Relaxed structures: Ga2Al4As3Sb3

The amount of Se in Ga2Al4As3Sb3 was varied, by putting it in place of one Sb atom (site 1 of 3) in cells of 36 and 24 atoms. In each cell the atoms and the lattice relaxed.

Ga2Al4As3Sb3 (Cm), relaxed in r2SCAN (VASP):
{"group": "Cm", "cell": {"a": 18.175, "b": 4.191, "c": 8.395, "beta": 103.31}, "sites": [["Al", "2a", 0.16, 0.5, 0.8224], ["Al", "2a", 0.1734, 0.5, 0.3484], ["Al", "2a", 0.3263, 0, 0.6792], ["Al", "2a", 0.3416, 0, 0.152], ["As", "2a", 0.0833, 0, 0.7909], ["As", "2a", 0.2478, 0.5, 0.6358], ["As", "2a", 0.4193, 0, 0.9477], ["Ga", "2a", 0.0014, 0, 0.5145], ["Ga", "2a", 0.4987, 0.5, 0.985], ["Sb", "2a", 0.0829, 0, 0.2921], ["Sb", "2a", 0.2519, 0.5, 0.1176], ["Sb", "2a", 0.4135, 0, 0.4645]]}

Ga2Al4As3Sb3 (Cm), relaxed in PBE+D4 (CP2K):
{"group": "Cm", "cell": {"a": 18.149, "b": 4.19, "c": 8.39, "beta": 103.32}, "sites": [["Al", "2a", 0.1587, 0.5, 0.8487], ["Al", "2a", 0.174, 0.5, 0.322], ["Al", "2a", 0.3262, 0, 0.6527], ["Al", "2a", 0.34, 0, 0.1781], ["As", "2a", 0.0811, 0.5, 0.0531], ["As", "2a", 0.2523, 0, 0.3649], ["As", "2a", 0.4163, 0.5, 0.2071], ["Ga", "2a", 0.0016, 0, 0.0126], ["Ga", "2a", 0.4983, 0.5, 0.4842], ["Sb", "2a", 0.0871, 0.5, 0.5365], ["Sb", "2a", 0.248, 0, 0.8835], ["Sb", "2a", 0.4163, 0.5, 0.7066]]}

Se substituting for Sb (site 1 of 3) in Ga2Al4As3Sb3 (Cm), 11.1% Se, relaxed in r2SCAN (VASP):
36
Lattice="4.1777 -8.3618 0.0047 6.2765 -2.0754 -8.8118 6.284 2.089 8.8139" pbc="T T T"
Sb 8.347 -6.203 -7.282
Al 8.308 -8.503 -5.981
Al 8.374 -4.036 -5.742
Sb 10.433 -8.45 -4.428
As 6.274 -4.129 -4.369
As 10.459 -4.068 -4.364
Al 6.278 -6.228 -3.059
Al 10.467 -6.171 -3.06
Al 6.282 -2.188 -2.806
Al 10.457 -2.129 -2.825
Sb 4.179 -6.301 -1.486
Sb 8.371 -6.304 -1.479
Sb 12.554 -6.266 -1.464
As 4.173 -2.061 -1.48
As 8.377 -2.094 -1.458
Ga 4.174 -4.078 -0.056
Ga 12.575 -4.035 -0.072
Ga 8.367 -4.091 -0.03
Ga 8.374 -0.112 0.04
Ga 4.197 -0.109 0.074
Ga 12.55 -0.088 0.078
As 2.092 -0.108 1.427
Sb 6.265 -4.099 1.515
Sb 10.497 -4.105 1.519
As 6.317 -0.074 1.454
As 10.427 -0.081 1.457
Al 6.267 -6.425 2.778
Al 10.525 -6.404 2.825
Al 10.461 -1.95 3.074
Al 6.272 -1.945 3.07
Sb 8.391 -6.317 4.366
Se 12.556 -6.342 4.378
As 8.366 -1.943 4.44
Al 8.363 -4.053 5.756
Al 8.375 -0.012 5.98
As 6.283 0.051 7.319

Se substituting for Sb (site 1 of 3) in Ga2Al4As3Sb3 (Cm), 11.1% Se, relaxed in PBEsol (VASP):
36
Lattice="4.1664 -8.3481 0.0066 6.2616 -2.069 -8.7988 6.2739 2.0871 8.8032" pbc="T T T"
Sb 8.328 -6.188 -7.27
Al 8.286 -8.488 -5.972
Al 8.354 -4.023 -5.731
Sb 10.409 -8.443 -4.417
As 6.259 -4.124 -4.361
As 10.436 -4.055 -4.355
Al 6.264 -6.227 -3.056
Al 10.446 -6.162 -3.058
Al 6.269 -2.188 -2.795
Al 10.433 -2.118 -2.817
Sb 4.165 -6.292 -1.479
Sb 8.354 -6.292 -1.47
Sb 12.526 -6.251 -1.453
As 4.166 -2.053 -1.467
As 8.36 -2.092 -1.448
Ga 4.164 -4.072 -0.054
Ga 12.55 -4.02 -0.069
Ga 8.348 -4.085 -0.022
Ga 8.358 -0.109 0.033
Ga 4.193 -0.103 0.073
Ga 12.522 -0.079 0.08
As 2.088 -0.111 1.413
As 6.305 -0.076 1.442
As 10.407 -0.081 1.445
Sb 6.249 -4.089 1.517
Sb 10.476 -4.093 1.52
Al 6.252 -6.416 2.772
Al 10.506 -6.392 2.821
Al 6.258 -1.938 3.069
Al 10.441 -1.943 3.075
Sb 8.371 -6.305 4.361
Se 12.53 -6.331 4.375
As 8.349 -1.93 4.437
Al 8.343 -4.042 5.747
Al 8.36 0.001 5.978
As 6.269 0.06 7.317

Se substituting for Sb (site 1 of 3) in Ga2Al4As3Sb3 (Cm), 11.1% Se, relaxed in PBE+D4 (CP2K):
36
Lattice="4.1847 -8.3596 0.0035 6.2747 -2.0822 -8.8116 6.2853 2.0851 8.8184" pbc="T T T"
Sb 8.344 -6.208 -7.257
Al 8.312 -8.513 -5.973
Al 8.382 -4.04 -5.731
Sb 10.443 -8.464 -4.429
As 6.277 -4.143 -4.374
As 10.468 -4.079 -4.362
Al 6.28 -6.242 -3.061
Al 10.478 -6.185 -3.064
Al 6.282 -2.204 -2.815
Al 10.465 -2.14 -2.828
Sb 4.181 -6.299 -1.493
Sb 8.378 -6.302 -1.494
Sb 12.558 -6.253 -1.465
As 4.178 -2.065 -1.488
As 8.378 -2.098 -1.478
Ga 12.573 -4.016 -0.052
Ga 4.165 -4.078 -0.048
Ga 8.354 -4.085 -0.033
Ga 8.366 -0.115 0.022
Ga 4.208 -0.109 0.064
Ga 12.549 -0.089 0.097
As 2.103 -0.114 1.43
Sb 6.26 -4.103 1.531
Sb 10.485 -4.107 1.532
As 6.32 -0.081 1.458
As 10.417 -0.092 1.461
Al 6.281 -6.431 2.784
Al 10.536 -6.408 2.83
Al 10.462 -1.958 3.083
Al 6.279 -1.95 3.076
Se 12.563 -6.352 4.385
Sb 8.401 -6.321 4.37
As 8.37 -1.953 4.444
Al 8.368 -4.06 5.76
Al 8.379 -0.019 5.982
As 6.287 0.065 7.318

Se substituting for Sb (site 1 of 3) in Ga2Al4As3Sb3 (Cm), 16.7% Se, relaxed in r2SCAN (VASP):
24
Lattice="-8.3605 0.008 -0.0066 -0.008 8.4087 -0.0001 2.0851 -2.0988 -8.7423" pbc="T T T"
Ga -6.275 6.207 -8.717
Ga -2.104 6.218 -8.665
As -4.226 6.237 -7.306
As 0.023 6.229 -7.308
Sb -4.23 2.172 -7.2
Sb 0.021 2.166 -7.241
Al -4.239 -0.148 -5.937
Al 0.045 -0.147 -5.946
Al -0.003 4.347 -5.711
Al -4.186 4.365 -5.701
Se -6.274 -0.094 -4.403
Sb -2.097 -0.065 -4.393
As -6.277 4.317 -4.35
As -2.094 4.316 -4.339
Al -6.264 2.174 -3.099
Al -2.096 2.219 -3.044
Al -2.115 6.24 -2.786
Al -6.262 6.256 -2.827
Sb -4.198 2.077 -1.478
Sb 0.016 2.08 -1.495
As 0.008 6.339 -1.492
As -4.206 6.319 -1.432
Ga -8.342 4.329 -0.098
Ga -4.217 4.279 -0.024

Se substituting for Sb (site 1 of 3) in Ga2Al4As3Sb3 (Cm), 16.7% Se, relaxed in PBEsol (VASP):
24
Lattice="-8.3663 0.008 -0.0078 -0.008 8.3865 -0.0017 2.0853 -2.0917 -8.7136" pbc="T T T"
Ga -6.281 6.195 -8.695
Ga -2.105 6.208 -8.63
As -4.231 6.219 -7.301
As 0.024 6.211 -7.299
Sb -4.238 2.17 -7.175
Sb 0.022 2.162 -7.23
Al -4.247 -0.148 -5.918
Al 0.046 -0.144 -5.929
Al -0.005 4.335 -5.694
Al -4.188 4.358 -5.68
Se -6.281 -0.093 -4.389
Sb -2.1 -0.067 -4.382
As -6.283 4.303 -4.339
As -2.095 4.312 -4.329
Al -6.266 2.157 -3.087
Al -2.097 2.214 -3.04
Al -6.265 6.244 -2.813
Al -2.119 6.226 -2.768
Sb -4.197 2.067 -1.47
Sb 0.014 2.073 -1.489
As 0.007 6.327 -1.488
As -4.209 6.306 -1.415
Ga -8.342 4.319 -0.103
Ga -4.226 4.264 -0.02
